Relaxed structures: Cu2ZnTiS2Se2

In Cu2ZnTiS2Se2, every Zn atom was replaced by Mg, Mn or Cd. Each began in the structure of Cu2ZnTiS2Se2, and the atoms and the lattice relaxed within its symmetry.

Cu2ZnTiS2Se2 (Fmm2), relaxed in HSE06 (our DFT code):
{"group": "Fmm2", "cell": {"a": 7.771, "b": 7.816, "c": 10.91}, "sites": [["Cu", "8b", 0.25, 0.25, 0.0024], ["S", "8d", 0.2462, 0, 0.6141], ["Se", "8c", 0, 0.2414, 0.8647], ["Ti", "4a", 0, 0, 0.7294], ["Zn", "4a", 0, 0, 0.2349]]}

Cu2ZnTiS2Se2 (Fmm2), relaxed in r2SCAN+rVV10 (our DFT code):
{"group": "Fmm2", "cell": {"a": 7.717, "b": 7.742, "c": 10.739}, "sites": [["Cu", "8b", 0.25, 0.25, 0.0029], ["S", "8d", 0.2497, 0, 0.1115], ["Se", "8c", 0, 0.2434, 0.8672], ["Ti", "4a", 0, 0, 0.728], ["Zn", "4a", 0, 0, 0.2352]]}

Cu2ZnTiS2Se2 (Fmm2), relaxed in r2SCANh (our DFT code):
{"group": "Fmm2", "cell": {"a": 7.738, "b": 7.774, "c": 10.821}, "sites": [["Cu", "8b", 0.25, 0.25, 0.0027], ["S", "8d", 0.2482, 0, 0.6127], ["Se", "8c", 0, 0.2428, 0.866], ["Ti", "4a", 0, 0, 0.729], ["Zn", "4a", 0, 0, 0.2348]]}

Cu2ZnTiS2Se2 (Fmm2), relaxed in LDA (SIESTA):
{"group": "Fmm2", "cell": {"a": 7.63, "b": 7.684, "c": 10.561}, "sites": [["Cu", "8b", 0.25, 0.25, 0.0049], ["S", "8d", 0.2478, 0, 0.1105], ["Se", "8c", 0, 0.2424, 0.8673], ["Ti", "4a", 0, 0, 0.7258], ["Zn", "4a", 0, 0, 0.2353]]}

Cu2MgTiS2Se2 (Fmm2), relaxed in PBEsol (our DFT code):
{"group": "Fmm2", "cell": {"a": 7.851, "b": 7.867, "c": 10.683}, "sites": [["Cu", "8b", 0.25, 0.25, 0.4965], ["Mg", "4a", 0, 0, 0.7689], ["S", "8c", 0, 0.2379, 0.393], ["Se", "8d", 0.2355, 0, 0.1277], ["Ti", "4a", 0, 0, 0.2701]]}

Cu2MgTiS2Se2 (Fmm2), relaxed in r2SCAN (our DFT code):
{"group": "Fmm2", "cell": {"a": 7.912, "b": 7.913, "c": 10.787}, "sites": [["Cu", "8b", 0.25, 0.25, 0.0031], ["Mg", "4a", 0, 0, 0.2311], ["S", "8d", 0.238, 0, 0.6088], ["Se", "8c", 0, 0.237, 0.8704], ["Ti", "4a", 0, 0, 0.7309]]}

Cu2MgTiS2Se2 (Fmm2), relaxed in r2SCAN+rVV10 (our DFT code):
{"group": "Fmm2", "cell": {"a": 7.884, "b": 7.889, "c": 10.731}, "sites": [["Cu", "8b", 0.25, 0.25, 0.0032], ["Mg", "4a", 0, 0, 0.2312], ["S", "8d", 0.2384, 0, 0.6084], ["Se", "8c", 0, 0.2372, 0.8707], ["Ti", "4a", 0, 0, 0.7308]]}

Cu2MgTiS2Se2 (Fmm2), relaxed in r2SCANh (our DFT code):
{"group": "Fmm2", "cell": {"a": 7.912, "b": 7.923, "c": 10.784}, "sites": [["Cu", "8b", 0.25, 0.25, 0.003], ["Mg", "4a", 0, 0, 0.2311], ["S", "8d", 0.2372, 0, 0.6098], ["Se", "8c", 0, 0.2365, 0.8693], ["Ti", "4a", 0, 0, 0.7313]]}

Cu2MnTiS2Se2 (Fmm2), spin-polarized, not the ground state, relaxed in PBEsol (our DFT code):
{"group": "Fmm2", "cell": {"a": 7.708, "b": 7.723, "c": 10.732}, "sites": [["Cu", "8b", 0.25, 0.25, 0.4963], ["Mn", "4a", 0, 0, 0.7697], ["S", "8c", 0, 0.2469, 0.3895], ["Se", "8d", 0.2443, 0, 0.1309], ["Ti", "4a", 0, 0, 0.2704]]}

Cu2MnTiS2Se2 (Fmm2), spin-polarized, not the ground state, relaxed in r2SCAN (our DFT code):
{"group": "Fmm2", "cell": {"a": 7.833, "b": 7.84, "c": 10.829}, "sites": [["Cu", "8b", 0.25, 0.25, 0.4967], ["Mn", "4a", 0, 0, 0.7699], ["S", "8c", 0, 0.2417, 0.3898], ["Se", "8d", 0.2412, 0, 0.1308], ["Ti", "4a", 0, 0, 0.2689]]}

Cu2MnTiS2Se2 (Fmm2), spin-polarized, not the ground state, relaxed in r2SCAN+rVV10 (our DFT code):
{"group": "Fmm2", "cell": {"a": 7.804, "b": 7.806, "c": 10.774}, "sites": [["Cu", "8b", 0.25, 0.25, 0.4967], ["Mn", "4a", 0, 0, 0.7698], ["S", "8c", 0, 0.2423, 0.3901], ["Se", "8d", 0.2416, 0, 0.1305], ["Ti", "4a", 0, 0, 0.269]]}

Cu2MnTiS2Se2 (Fmm2), spin-polarized, not the ground state, relaxed in r2SCANh (our DFT code):
{"group": "Fmm2", "cell": {"a": 7.865, "b": 7.867, "c": 10.824}, "sites": [["Cu", "8b", 0.25, 0.25, 0.003], ["Mn", "4a", 0, 0, 0.2303], ["S", "8d", 0.2392, 0, 0.6107], ["Se", "8c", 0, 0.2392, 0.8687], ["Ti", "4a", 0, 0, 0.7315]]}

Cu2CdTiS2Se2 (Fmm2), relaxed in PBEsol (our DFT code):
{"group": "Fmm2", "cell": {"a": 7.86, "b": 7.875, "c": 10.854}, "sites": [["Cd", "4a", 0, 0, 0.7643], ["Cu", "8b", 0.25, 0.25, 0.4973], ["S", "8c", 0, 0.2348, 0.3961], ["Se", "8d", 0.2291, 0, 0.1253], ["Ti", "4a", 0, 0, 0.2719]]}

Cu2CdTiS2Se2 (Fmm2), relaxed in r2SCAN+rVV10 (our DFT code):
{"group": "Fmm2", "cell": {"a": 7.927, "b": 7.929, "c": 10.852}, "sites": [["Cd", "4a", 0, 0, 0.7651], ["Cu", "8b", 0.25, 0.25, 0.4973], ["S", "8c", 0, 0.2332, 0.3954], ["Se", "8d", 0.23, 0, 0.1261], ["Ti", "4a", 0, 0, 0.2706]]}

Cu2CdTiS2Se2 (Fmm2), relaxed in r2SCANh (our DFT code):
{"group": "Fmm2", "cell": {"a": 7.969, "b": 7.969, "c": 10.894}, "sites": [["Cd", "4a", 0, 0, 0.2348], ["Cu", "8b", 0.25, 0.25, 0.0025], ["S", "8d", 0.232, 0, 0.6061], ["Se", "8c", 0, 0.2295, 0.8724], ["Ti", "4a", 0, 0, 0.7298]]}

Cu2CdTiS2Se2 (Fmm2), relaxed in LDA (SIESTA):
{"group": "Fmm2", "cell": {"a": 7.813, "b": 7.843, "c": 10.697}, "sites": [["Cd", "4a", 0, 0, 0.2352], ["Cu", "8b", 0.25, 0.25, 0.0041], ["S", "8d", 0.2355, 0, 0.6036], ["Se", "8c", 0, 0.2299, 0.8741], ["Ti", "4a", 0, 0, 0.7278]]}

Cu2CdTiS2Se2 (Fmm2), held on the lattice of Cu2ZnTiS2Se2, relaxed in HSE06 (our DFT code):
{"group": "Fmm2", "cell": {"a": 7.772, "b": 7.818, "c": 10.909}, "sites": [["Cd", "4a", 0, 0, 0.2363], ["Cu", "8b", 0.25, 0.25, 0.0022], ["S", "8d", 0.2333, 0, 0.6062], ["Se", "8c", 0, 0.2287, 0.8721], ["Ti", "4a", 0, 0, 0.7294]]}

Cu2CdTiS2Se2 (Fmm2), held on the lattice of Cu2ZnTiS2Se2, relaxed in PBEsol (our DFT code):
{"group": "Fmm2", "cell": {"a": 7.701, "b": 7.702, "c": 10.673}, "sites": [["Cd", "4a", 0, 0, 0.7629], ["Cu", "8b", 0.25, 0.25, 0.4973], ["S", "8c", 0, 0.2372, 0.397], ["Se", "8d", 0.2288, 0, 0.1244], ["Ti", "4a", 0, 0, 0.2731]]}

Cu2CdTiS2Se2 (Fmm2), held on the lattice of Cu2ZnTiS2Se2, relaxed in r2SCAN (our DFT code):
{"group": "Fmm2", "cell": {"a": 7.745, "b": 7.768, "c": 10.8}, "sites": [["Cd", "4a", 0, 0, 0.2356], ["Cu", "8b", 0.25, 0.25, 0.0027], ["S", "8d", 0.2347, 0, 0.6037], ["Se", "8c", 0, 0.2301, 0.8745], ["Ti", "4a", 0, 0, 0.7291]]}

Cu2CdTiS2Se2 (Fmm2), held on the lattice of Cu2ZnTiS2Se2, relaxed in r2SCAN+rVV10 (our DFT code):
{"group": "Fmm2", "cell": {"a": 7.717, "b": 7.741, "c": 10.739}, "sites": [["Cd", "4a", 0, 0, 0.2359], ["Cu", "8b", 0.25, 0.25, 0.0027], ["S", "8d", 0.2353, 0, 0.6034], ["Se", "8c", 0, 0.2301, 0.8749], ["Ti", "4a", 0, 0, 0.7288]]}

Cu2CdTiS2Se2 (Fmm2), held on the lattice of Cu2ZnTiS2Se2, relaxed in r2SCANh (our DFT code):
{"group": "Fmm2", "cell": {"a": 7.739, "b": 7.774, "c": 10.819}, "sites": [["Cd", "4a", 0, 0, 0.2357], ["Cu", "8b", 0.25, 0.25, 0.0025], ["S", "8d", 0.2339, 0, 0.6046], ["Se", "8c", 0, 0.2298, 0.8735], ["Ti", "4a", 0, 0, 0.7295]]}
